Relaxed structures: Sn2Ge2STe3

One point defect at a time was put into Sn2Ge2STe3: Sn vacancy (2-fold site); Ge-on-Sn antisite (2-fold site). The perfect cell has 32 atoms. Its lattice was held, and the atoms relaxed.

Sn2Ge2STe3 (Pm), relaxed in r2SCAN+rVV10:
{"group": "Pm", "cell": {"a": 4.691, "b": 4.147, "c": 11.724, "beta": 91.3}, "sites": [["Ge", "1b", 0.5957, 0.5, 0.6128], ["Ge", "1b", 0.919, 0.5, 0.1458], ["S", "1b", 0.9979, 0.5, 0.3462], ["Sn", "1a", 0.1036, 0, 0.8907], ["Sn", "1a", 0.3492, 0, 0.3886], ["Te", "1a", 0.5211, 0, 0.141], ["Te", "1a", 0.9858, 0, 0.6317], ["Te", "1b", 0.5277, 0.5, 0.8433]]}

Sn2Ge2STe3 (Pm), relaxed in rVV10:
{"group": "Pm", "cell": {"a": 4.689, "b": 4.274, "c": 12.03, "beta": 91.27}, "sites": [["Ge", "1b", 0.597, 0.5, 0.6145], ["Ge", "1b", 0.9184, 0.5, 0.1485], ["S", "1b", 0.986, 0.5, 0.3483], ["Sn", "1a", 0.1067, 0, 0.8896], ["Sn", "1a", 0.346, 0, 0.3861], ["Te", "1a", 0.5109, 0, 0.1383], ["Te", "1a", 0.9961, 0, 0.6302], ["Te", "1b", 0.5389, 0.5, 0.8444]]}

A neutral Sn vacancy (2-fold site) in Sn2Ge2STe3 (Pm), 32-atom cell, relaxed in r2SCAN+rVV10:
31
Lattice="9.3804 0 0.1048 4.6902 -8.2932 0.0524 4.5561 0 -11.6707" pbc="T T T"
Te 12.734 -4.272 -10.181
Te 8.044 -4.021 -10.234
Te 12.85 0 -10.247
Ge 10.515 -6.297 -9.778
Ge 5.825 -1.996 -9.83
Te 7.77 0 -9.759
Ge 15.65 -6.17 -9.654
Ge 10.96 -2.123 -9.707
S 5.514 -2.132 -7.496
S 10.204 -6.161 -7.443
S 6.436 -6.113 -7.412
S 11.127 -2.181 -7.359
Sn 8.352 -4.357 -7.307
Sn 13.042 -3.937 -7.255
Sn 3.619 0 -7.307
Te 8.387 0 -4.724
Ge 5.598 -6.311 -4.371
Te 8.403 -4.124 -4.353
Te 13.093 -4.169 -4.3
Ge 5.584 -2.033 -4.277
Ge 10.288 -1.982 -4.318
Te 3.654 0 -4.301
Ge 10.274 -6.26 -4.225
Te 5.698 -6.231 -1.555
Sn 7.941 0 -1.634
Te 10.436 -6.244 -1.456
Sn 3.119 -4.151 -1.456
Te 10.388 -2.062 -1.503
Te 5.746 -2.049 -1.508
Sn 7.809 -4.143 -1.404
Sn 3.156 0 -1.064

A neutral Sn vacancy (2-fold site) in Sn2Ge2STe3 (Pm), 32-atom cell, relaxed in rVV10:
31
Lattice="9.3767 0 0.1051 4.6883 -8.5489 0.0526 4.5572 0 -11.9768" pbc="T T T"
Te 8.032 -4.163 -10.486
Te 12.765 0 -10.527
Te 12.721 -4.386 -10.434
Ge 10.571 -6.504 -9.997
Ge 5.882 -2.045 -10.049
Te 7.91 0 -10.006
Ge 15.526 -6.389 -9.889
Ge 10.838 -2.16 -9.942
S 5.547 -2.193 -7.661
S 10.235 -6.356 -7.608
S 15.716 -6.311 -7.479
Sn 8.313 -4.531 -7.492
S 11.028 -2.237 -7.532
Sn 3.6 0 -7.494
Sn 13.001 -4.018 -7.439
Te 8.322 0 -4.878
Ge 5.597 -6.516 -4.533
Te 8.377 -4.242 -4.484
Ge 10.285 -2.033 -4.48
Ge 10.311 -6.462 -4.364
Te 13.065 -4.307 -4.432
Ge 5.623 -2.087 -4.416
Te 3.651 0 -4.421
Sn 7.974 0 -1.681
Te 5.737 -6.422 -1.625
Te 5.749 -2.12 -1.569
Te 10.425 -2.127 -1.572
Te 10.437 -6.429 -1.516
Sn 3.185 -4.288 -1.488
Sn 7.874 -4.26 -1.436
Sn 3.236 0 -1.085

A neutral Ge-on-Sn antisite (2-fold site) in Sn2Ge2STe3 (Pm), 32-atom cell, relaxed in r2SCAN+rVV10:
32
Lattice="9.3804 0 0.1048 4.6902 -8.2932 0.0524 4.5561 0 -11.6707" pbc="T T T"
Te 6.807 -4.16 -9.961
Ge 14.355 -6.257 -9.873
Ge 9.631 -6.21 -9.855
Te 11.497 -4.133 -9.909
Ge 9.665 -2.037 -9.926
Te 6.81 0 -9.926
Te 11.554 0 -9.94
Ge 14.321 -2.083 -9.802
S 4.599 -2.108 -7.572
S 9.24 -1.937 -7.584
S 13.931 -6.356 -7.532
S 9.289 -6.185 -7.519
Ge 7.726 0 -7.266
Sn 7.648 -4.084 -7.059
Sn 2.981 0 -7.103
Sn 12.338 -4.209 -7.007
Ge 6.515 -6.237 -4.459
Ge 6.556 -2.08 -4.478
Ge 11.246 -6.214 -4.426
Ge 11.205 -2.056 -4.406
Te 4.71 -4.151 -4.261
Te 4.735 0 -4.275
Te 9.4 -4.142 -4.209
Te 9.36 0 -4.23
Te 6.898 -6.225 -1.755
Te 2.208 -2.069 -1.807
Te 6.886 -2.077 -1.765
Te 11.576 -6.216 -1.713
Sn 4.218 0 -1.256
Sn 4.199 -4.147 -1.242
Sn 8.889 -4.146 -1.19
Sn 8.894 0 -1.224

A neutral Ge-on-Sn antisite (2-fold site) in Sn2Ge2STe3 (Pm), 32-atom cell, relaxed in rVV10:
32
Lattice="9.3767 0 0.1051 4.6883 -8.5489 0.0526 4.5572 0 -11.9768" pbc="T T T"
Te 6.865 -4.288 -10.263
Te 11.553 -4.261 -10.211
Ge 9.674 -2.102 -10.156
Te 6.867 0 -10.206
Te 11.606 0 -10.246
Ge 9.643 -6.402 -10.082
Ge 14.362 -6.447 -10.103
Ge 14.331 -2.147 -10.03
S 9.321 -2.004 -7.755
S 14.01 -6.545 -7.702
S 9.343 -6.372 -7.693
S 4.655 -2.177 -7.746
Ge 7.782 0 -7.453
Sn 7.669 -4.206 -7.28
Sn 2.999 0 -7.327
Sn 12.358 -4.343 -7.227
Ge 6.505 -6.425 -4.558
Ge 6.533 -2.135 -4.578
Ge 11.222 -6.414 -4.525
Ge 11.193 -2.124 -4.505
Te 4.653 -4.279 -4.395
Te 4.666 0 -4.395
Te 9.303 0 -4.385
Te 9.342 -4.27 -4.342
Te 6.828 -6.416 -1.787
Te 2.14 -2.133 -1.839
Te 6.821 -2.142 -1.802
Te 11.509 -6.407 -1.75
Sn 4.17 -4.275 -1.284
Sn 4.18 0 -1.283
Sn 8.864 0 -1.283
Sn 8.858 -4.274 -1.232
